Orthorhombic ZrTiPdPtSi2 from first principles

This crystal was built from ZrTiPt2Si2 (P-4m2; itself made from TiPtSi by substitution) by replacing 50% of the Pt by Pd in an ordered pattern.

Method
HSE06: hybrid DFT (our DFT code), gave the structure
r2SCAN: meta-GGA DFT (our DFT code), relaxed for itself
PET-OMat-S: machine-learned potential, relaxed for itself

Computing times, on virtual CPUs of a shared AMD EPYC server
Method | k-points | One run
HSE06 (our DFT code) | 4×4×4 | 2 min on 2 CPUs
r2SCAN (our DFT code) | 5×5×5 | 1.8 min on 1 CPU
r2SCAN+D3(BJ) (our DFT code) | 5×5×5 | 82 s on 1 CPU
MS1 (VASP) | 5×5×5 | not given
Hartree-Fock (our DFT code) | 3×3×3 | 4.9 min on 1 CPU
PET-OMat-S | n/a | 1.4 s on 1 CPU
One run is the wall time to compute the 12-atom cell from scratch, at fixed geometry with those k-points, plus any analysis of its bands, orbitals and charges, which differs between methods. Semilocal runs correct the energies, forces and stresses of HSE06 (our DFT code) and Hartree-Fock (our DFT code) for a coarse k-mesh, and a single run's time leaves them out.

Spin-orbit coupling is left out of the properties listed below, though the crystal holds Pt.

Structure
The crystal is orthorhombic (I212121). Its primitive cell in extended XYZ format, in Å:
12
Lattice="-4.2115 0 -4.2115 4.2121 0 -4.2121 -0.0003 -5.9612 4.2118" pbc="T T T"
Si 4.205 0 -4.205
Si 0.007 0 -4.219
Si 2.12 -2.981 -2.092
Si -2.12 -2.981 -2.12
Ti 2.098 0 -2.098
Ti -2.098 0 -2.113
Zr -0.024 -2.981 -0.024
Zr 0.024 -2.981 -4.188
Pd -2.106 -4.551 0
Pd 0 -1.41 -2.106
Pt 2.106 -4.542 0
Pt 0 -1.419 -6.318

Properties
Property | HSE06 | r2SCAN | PET-OMat-S
Band gap (eV) | 1.35 | 1.08 | n/a
Formation energy (eV/atom) | −0.996 | −0.924 | −0.832
Volume per atom (Å³) | 17.62 | 17.80 | 17.99
Bulk modulus (GPa) | n/a | n/a | 144
Harmonic-mean hole mass (m_e) | n/a | 0.64 | n/a
Shear modulus (GPa) | n/a | n/a | 65

Hartree-Fock typically makes a semiconductor's gap 5.9 eV too wide. Hartree-Fock in our DFT code disagrees on the band gap, giving 5.11 eV.

Stability
At 0 K, HSE06 finds no imaginary vibration at the zone centre.